Relaxed structures: Ba3Ti2O7

A uniaxial stress strained Ba3Ti2O7 along [010]. Positive strain is tensile. Indices refer to the conventional cell of the ordered crystal (Fmm2). On the tetragonal axes of the simpler crystal in which Ti and Ba aren't told apart, [010] is of the type <001>. The atoms and the rest of the lattice relaxed, so that the only stress is the imposed one.

Ba3Ti2O7 (Fmm2), relaxed in r2SCAN+D3(BJ)+SOC:
{"group": "Fmm2", "cell": {"a": 5.667, "b": 21.186, "c": 5.678}, "sites": [["Ba", "4a", 0, 0, 0.0002], ["Ba", "8c", 0, 0.1839, 0.9991], ["O", "4a", 0, 0, 0.4881], ["O", "8c", 0, 0.1865, 0.4886], ["O", "16e", 0.2461, 0.0946, 0.7371], ["Ti", "8c", 0, 0.0951, 0.5105]]}

Ba3Ti2O7 (Fmm2), -0.75% uniaxial strain along [010], relaxed in r2SCAN:
{"group": "Fmm2", "cell": {"a": 5.711, "b": 21.079, "c": 5.731}, "sites": [["Ba", "4a", 0, 0, 0.0021], ["Ba", "8c", 0, 0.1837, 0.0007], ["O", "4a", 0, 0, 0.4858], ["O", "8c", 0, 0.1866, 0.4864], ["O", "16e", 0.2443, 0.0946, 0.7355], ["Ti", "8c", 0, 0.0951, 0.5145]]}

Ba3Ti2O7 (Fmm2), -0.75% uniaxial strain along [010], relaxed in PBEsol:
{"group": "Fmm2", "cell": {"a": 5.657, "b": 20.94, "c": 5.667}, "sites": [["Ba", "4a", 0, 0, 0.0008], ["Ba", "8c", 0, 0.1836, 0.9995], ["O", "4a", 0, 0, 0.4869], ["O", "8c", 0, 0.1874, 0.4873], ["O", "16e", 0.2463, 0.0947, 0.7377], ["Ti", "8c", 0, 0.0954, 0.5105]]}

Ba3Ti2O7 (Fmm2), -0.75% uniaxial strain along [010], relaxed in r2SCAN+D3(BJ)+SOC:
{"group": "Fmm2", "cell": {"a": 5.681, "b": 21.025, "c": 5.695}, "sites": [["Ba", "4a", 0, 0, 0.0008], ["Ba", "8c", 0, 0.184, 0.9996], ["O", "4a", 0, 0, 0.487], ["O", "8c", 0, 0.1869, 0.4876], ["O", "16e", 0.2455, 0.0947, 0.7368], ["Ti", "8c", 0, 0.0952, 0.5118]]}

Ba3Ti2O7 (Fmm2), -1.5% uniaxial strain along [010], relaxed in r2SCAN:
{"group": "Fmm2", "cell": {"a": 5.727, "b": 20.919, "c": 5.75}, "sites": [["Ba", "4a", 0, 0, 0.0028], ["Ba", "8c", 0, 0.1838, 0.0013], ["O", "4a", 0, 0, 0.4844], ["O", "8c", 0, 0.187, 0.4852], ["O", "16e", 0.2435, 0.0947, 0.7353], ["Ti", "8c", 0, 0.0952, 0.5159]]}

Ba3Ti2O7 (Fmm2), -1.5% uniaxial strain along [010], relaxed in PBEsol:
{"group": "Fmm2", "cell": {"a": 5.671, "b": 20.782, "c": 5.685}, "sites": [["Ba", "4a", 0, 0, 0.0016], ["Ba", "8c", 0, 0.1837, 0.0002], ["O", "4a", 0, 0, 0.4854], ["O", "8c", 0, 0.1879, 0.4861], ["O", "16e", 0.2456, 0.0948, 0.7374], ["Ti", "8c", 0, 0.0955, 0.512]]}

Ba3Ti2O7 (Fmm2), -1.5% uniaxial strain along [010], relaxed in r2SCAN+D3(BJ)+SOC:
{"group": "Fmm2", "cell": {"a": 5.696, "b": 20.866, "c": 5.713}, "sites": [["Ba", "4a", 0, 0, 0.0015], ["Ba", "8c", 0, 0.1841, 0.0002], ["O", "4a", 0, 0, 0.4857], ["O", "8c", 0, 0.1874, 0.4865], ["O", "16e", 0.2447, 0.0948, 0.7366], ["Ti", "8c", 0, 0.0953, 0.5132]]}

Ba3Ti2O7 (Fmm2), -2.25% uniaxial strain along [010], relaxed in r2SCAN:
{"group": "Fmm2", "cell": {"a": 5.745, "b": 20.76, "c": 5.77}, "sites": [["Ba", "4a", 0, 0, 0.0036], ["Ba", "8c", 0, 0.1838, 0.002], ["O", "4a", 0, 0, 0.4829], ["O", "8c", 0, 0.1875, 0.4839], ["O", "16e", 0.2426, 0.0948, 0.7351], ["Ti", "8c", 0, 0.0953, 0.5173]]}

Ba3Ti2O7 (Fmm2), -2.25% uniaxial strain along [010], relaxed in PBEsol:
{"group": "Fmm2", "cell": {"a": 5.688, "b": 20.623, "c": 5.704}, "sites": [["Ba", "4a", 0, 0, 0.0024], ["Ba", "8c", 0, 0.1838, 0.0009], ["O", "4a", 0, 0, 0.4838], ["O", "8c", 0, 0.1883, 0.4846], ["O", "16e", 0.2447, 0.0949, 0.7372], ["Ti", "8c", 0, 0.0956, 0.5136]]}

Ba3Ti2O7 (Fmm2), -2.25% uniaxial strain along [010], relaxed in r2SCAN+D3(BJ)+SOC:
{"group": "Fmm2", "cell": {"a": 5.713, "b": 20.707, "c": 5.732}, "sites": [["Ba", "4a", 0, 0, 0.0023], ["Ba", "8c", 0, 0.1841, 0.0008], ["O", "4a", 0, 0, 0.4841], ["O", "8c", 0, 0.1878, 0.4852], ["O", "16e", 0.2439, 0.0948, 0.7363], ["Ti", "8c", 0, 0.0954, 0.5147]]}

Ba3Ti2O7 (Fmm2), -2.25% uniaxial strain along [010], other dimensions held, relaxed in r2SCAN:
{"group": "Fmm2", "cell": {"a": 5.696, "b": 20.76, "c": 5.713}, "sites": [["Ba", "4a", 0, 0, 0.0015], ["Ba", "8c", 0, 0.1842, 0.0001], ["O", "4a", 0, 0, 0.4853], ["O", "8c", 0, 0.1877, 0.4862], ["O", "16e", 0.2446, 0.0948, 0.7368], ["Ti", "8c", 0, 0.0954, 0.5133]]}

Ba3Ti2O7 (Fmm2), -2.25% uniaxial strain along [010], other dimensions held, relaxed in PBEsol:
{"group": "Fmm2", "cell": {"a": 5.643, "b": 20.623, "c": 5.652}, "sites": [["Ba", "4a", 0, 0, 0.9999], ["Ba", "8c", 0, 0.1841, 0.9988], ["O", "4a", 0, 0, 0.4868], ["O", "8c", 0, 0.1885, 0.4875], ["O", "16e", 0.2466, 0.095, 0.7391], ["Ti", "8c", 0, 0.0958, 0.5086]]}

Ba3Ti2O7 (Fmm2), -2.25% uniaxial strain along [010], other dimensions held, relaxed in r2SCAN+D3(BJ)+SOC:
{"group": "Fmm2", "cell": {"a": 5.667, "b": 20.707, "c": 5.679}, "sites": [["Ba", "4a", 0, 0, 0.0002], ["Ba", "8c", 0, 0.1844, 0.9991], ["O", "4a", 0, 0, 0.4866], ["O", "8c", 0, 0.188, 0.4875], ["O", "16e", 0.2457, 0.0949, 0.738], ["Ti", "8c", 0, 0.0955, 0.5105]]}
